Relaxed structures: Y2Ir4GaGe3

One point defect at a time was put into Y2Ir4GaGe3: Y vacancy; Ga-on-Ir antisite (site 2 of 3). The perfect cell has 30 atoms. Its lattice was held, and the atoms relaxed.

A neutral Y vacancy in Y2Ir4GaGe3 (P-4m2), 30-atom cell, relaxed in r2SCAN:
29
Lattice="-4.1625 4.1625 0 -4.1625 -8.325 0 0 0 10.2212" pbc="T T T"
Ir -6.241 -6.229 0
Ir -8.305 -4.167 0.004
Ir -4.183 -4.158 0.004
Ir -6.247 -2.096 0
Ir -4.162 0 0.005
Ge -2.109 -4.184 1.326
Ge -2.053 0.022 1.326
Ge -6.244 -4.162 1.384
Y -4.173 -2.043 2.51
Y -4.152 2.043 2.51
Ir -2.21 -4.085 3.727
Ir -1.953 -0.077 3.727
Ir -6.244 -4.162 3.81
Ge -4.162 0 4.861
Ga -6.157 -6.293 5.034
Ga -6.33 -2.032 5.034
Ge -4.214 -4.08 5.208
Ga -2.081 -2.081 5.188
Ge -4.111 4.08 5.208
Ir -4.162 -6.244 6.518
Ir -4.244 -1.856 6.475
Ir -4.081 1.856 6.475
Y -6.244 -4.162 7.651
Y -2.176 -4.134 7.707
Y -1.986 -0.028 7.707
Ge -4.162 -6.244 8.918
Ge -4.185 -2.077 8.896
Ge -4.14 2.077 8.896
Ir -2.081 -2.081 10.215

A neutral Y vacancy in Y2Ir4GaGe3 (P-4m2), 30-atom cell, relaxed in PBEsol:
29
Lattice="-4.137 4.137 0 -4.137 -8.2741 0 0 0 10.2066" pbc="T T T"
Ir -4.137 0 0.011
Ge -2.103 -4.163 1.33
Ge -2.034 0.026 1.33
Ge -6.206 -4.137 1.395
Y -4.149 -2.023 2.495
Y -4.125 2.023 2.495
Ir -2.212 -4.032 3.72
Ir -1.925 -0.105 3.72
Ir -6.206 -4.137 3.808
Ge -4.137 0 4.828
Ga -6.113 -6.27 5.011
Ga -6.298 -2.004 5.011
Ge -4.193 -4.041 5.218
Ga -2.069 -2.069 5.217
Ge -4.081 4.041 5.218
Ir -4.137 -6.206 6.508
Ir -4.235 -1.818 6.468
Ir -4.039 1.818 6.468
Y -6.206 -4.137 7.64
Y -2.167 -4.104 7.708
Y -1.97 -0.033 7.708
Ge -4.137 -6.206 8.896
Ge -4.158 -2.06 8.874
Ge -4.116 2.06 8.874
Ir -6.203 -6.189 10.202
Ir -8.25 -4.144 10.205
Ir -4.161 -4.13 10.205
Ir -6.208 -2.085 10.202
Ir -2.069 -2.069 10.202

A neutral Ga-on-Ir antisite (site 2 of 3) in Y2Ir4GaGe3 (P-4m2), 30-atom cell, relaxed in r2SCAN:
{"group": "C222", "cell": {"a": 5.887, "b": 17.66, "c": 10.221}, "sites": [["Ga", "2b", 0, 0.5, 0], ["Ga", "2c", 0, 0.5, 0.5], ["Ga", "4h", 0, 0.1699, 0.5], ["Ge", "2d", 0, 0, 0.5], ["Ge", "4h", 0, 0.3308, 0.5], ["Ge", "4k", 0.25, 0.25, 0.8722], ["Ge", "8l", 0.2423, 0.0836, 0.1393], ["Ir", "2a", 0, 0, 0], ["Ir", "4g", 0, 0.1644, 0], ["Ir", "4g", 0, 0.3364, 0], ["Ir", "4k", 0.25, 0.25, 0.6384], ["Ir", "8l", 0.2483, 0.085, 0.3714], ["Y", "4k", 0.25, 0.25, 0.2474], ["Y", "8l", 0.2497, 0.4147, 0.7449]]}

A neutral Ga-on-Ir antisite (site 2 of 3) in Y2Ir4GaGe3 (P-4m2), 30-atom cell, relaxed in PBEsol:
{"group": "C222", "cell": {"a": 5.851, "b": 17.552, "c": 10.207}, "sites": [["Ga", "2b", 0, 0.5, 0], ["Ga", "2c", 0, 0.5, 0.5], ["Ga", "4h", 0, 0.1696, 0.5], ["Ge", "2d", 0, 0, 0.5], ["Ge", "4h", 0, 0.331, 0.5], ["Ge", "4k", 0.25, 0.25, 0.8714], ["Ge", "8l", 0.2428, 0.0837, 0.1393], ["Ir", "2a", 0, 0, 0], ["Ir", "4g", 0, 0.1645, 0], ["Ir", "4g", 0, 0.336, 0], ["Ir", "4k", 0.25, 0.25, 0.6384], ["Ir", "8l", 0.2486, 0.085, 0.3709], ["Y", "4k", 0.25, 0.25, 0.2473], ["Y", "8l", 0.2497, 0.0851, 0.7456]]}
